Relaxed structures: Co2NiCuAl4

In Co2NiCuAl4, one Co atom in 8 (site 2 of 2) was replaced by Mn, Rh or Ir. All runs used one cell of 32 atoms, in which the atoms and the lattice relaxed.

Co2NiCuAl4 (P4mm), spin-polarized, relaxed in PBEsol:
{"group": "P4mm", "cell": {"a": 2.851, "c": 11.566}, "sites": [["Al", "1b", 0.5, 0.5, 0.1195], ["Al", "1b", 0.5, 0.5, 0.3669], ["Al", "1b", 0.5, 0.5, 0.6366], ["Al", "1b", 0.5, 0.5, 0.8772], ["Co", "1a", 0, 0, 0.7546], ["Co", "1a", 0, 0, 0.9989], ["Cu", "1a", 0, 0, 0.5027], ["Ni", "1a", 0, 0, 0.2436]]}

Mn substituting for Co (site 2 of 2) in Co2NiCuAl4 (P4mm), 1 in 8, spin-polarized, relaxed in PBEsol:
{"group": "I4mm", "cell": {"a": 5.702, "c": 23.233}, "sites": [["Al", "8c", 0.2481, 0.2481, 0.0618], ["Al", "8c", 0.2494, 0.2494, 0.181], ["Al", "8c", 0.2496, 0.2496, 0.4405], ["Al", "8c", 0.25, 0.25, 0.3168], ["Co", "2a", 0, 0, 0.5016], ["Co", "2a", 0, 0, 0.6225], ["Co", "2a", 0, 0, 0.9994], ["Co", "4b", 0, 0.5, 0.0003], ["Co", "4b", 0, 0.5, 0.1224], ["Cu", "2a", 0, 0, 0.2479], ["Cu", "2a", 0, 0, 0.7479], ["Cu", "4b", 0, 0.5, 0.2491], ["Mn", "2a", 0, 0, 0.1232], ["Ni", "2a", 0, 0, 0.3784], ["Ni", "2a", 0, 0, 0.8784], ["Ni", "4b", 0, 0.5, 0.3784]]}

Rh substituting for Co (site 2 of 2) in Co2NiCuAl4 (P4mm), 1 in 8, spin-polarized, relaxed in PBEsol:
{"group": "I4mm", "cell": {"a": 5.731, "c": 23.161}, "sites": [["Al", "8c", 0.2442, 0.2442, 0.6834], ["Al", "8c", 0.2461, 0.2461, 0.56], ["Al", "8c", 0.2485, 0.2485, 0.3168], ["Al", "8c", 0.2492, 0.2492, 0.9397], ["Co", "2a", 0, 0, 0.4991], ["Co", "2a", 0, 0, 0.6222], ["Co", "2a", 0, 0, 0.9998], ["Co", "4b", 0, 0.5, 0.1227], ["Co", "4b", 0, 0.5, 0.4997], ["Cu", "2a", 0, 0, 0.2484], ["Cu", "2a", 0, 0, 0.7519], ["Cu", "4b", 0, 0.5, 0.2496], ["Ni", "2a", 0, 0, 0.3786], ["Ni", "2a", 0, 0, 0.8773], ["Ni", "4b", 0, 0.5, 0.378], ["Rh", "2a", 0, 0, 0.1232]]}

Ir substituting for Co (site 2 of 2) in Co2NiCuAl4 (P4mm), 1 in 8, spin-polarized, relaxed in PBEsol:
{"group": "I4mm", "cell": {"a": 5.736, "c": 23.166}, "sites": [["Al", "8c", 0.2429, 0.2429, 0.6836], ["Al", "8c", 0.2453, 0.2453, 0.5596], ["Al", "8c", 0.248, 0.248, 0.317], ["Al", "8c", 0.249, 0.249, 0.9396], ["Co", "2a", 0, 0, 0.4989], ["Co", "2a", 0, 0, 0.622], ["Co", "2a", 0, 0, 0.9999], ["Co", "4b", 0, 0.5, 0.1227], ["Co", "4b", 0, 0.5, 0.4994], ["Cu", "2a", 0, 0, 0.2483], ["Cu", "2a", 0, 0, 0.7526], ["Cu", "4b", 0, 0.5, 0.25], ["Ir", "2a", 0, 0, 0.1234], ["Ni", "2a", 0, 0, 0.3788], ["Ni", "2a", 0, 0, 0.8772], ["Ni", "4b", 0, 0.5, 0.3779]]}
